Crystal record: Ge2ScGa3S8 (C222)

This crystal was built from Ge2BiSb3Te8 (C222; itself made from GeSb2Te4 by substitution) by replacing Te by S, then replacing Sb by Ga, then replacing Bi by Sc.

We optimised the atoms and lattice with plane-wave PBE in GPAW, keeping the symmetry. For comparison we relaxed it with the machine-learned potential SevenNet-0.

Computing times, on virtual CPUs of a shared server
Method | k-points | One run
PBE (GPAW) | 5×5×4 | 3.5 min on 2 CPUs
SevenNet-0 | n/a | under 1 s on 1 CPU
One run is the wall time to compute the 14-atom cell from scratch, at fixed geometry with those k-points, plus any analysis of its bands, orbitals and charges, which differs between methods.

A machine-learned potential finds that this structure, once disturbed, distorts and gains at least 146 meV per atom. The density of states is a broadened average over interpolated bands, and can be 20% or more from the value at the Fermi level itself. The formation energy's elemental references include the S8 molecule.

The crystal is orthorhombic (C222). Its primitive cell in extended XYZ format, in Å:
14
Lattice="3.7006 -5.0472 0 3.7006 5.0472 0 0 0 7.3714" pbc="T T T"
Ge 1.85 2.524 5.507
Ge 1.85 -2.524 1.864
Ga 1.85 -2.524 5.528
Ga 3.701 0 0
Ga 1.85 2.524 1.843
S 3.701 -2.367 0
S 1.84 -0.078 5.56
S 3.701 2.367 0
S 5.562 0.078 5.56
S 3.701 2.518 3.686
S 5.562 -0.078 1.812
S 3.701 -2.518 3.686
S 1.84 0.078 1.812
Sc 0 0 3.686

At 0 K, SevenNet-0 finds it unstable, with imaginary vibration at the zone centre (down to 177i cm⁻¹).

Method | Formation energy (eV/atom) | Volume per atom (Å³) | Density of states within 0.4 eV of E_F (states/eV per atom)
PBE | −0.568 | 19.67 | 0.21
SevenNet-0 | −0.550 | 20.36 | n/a

It has no band gap in PBE.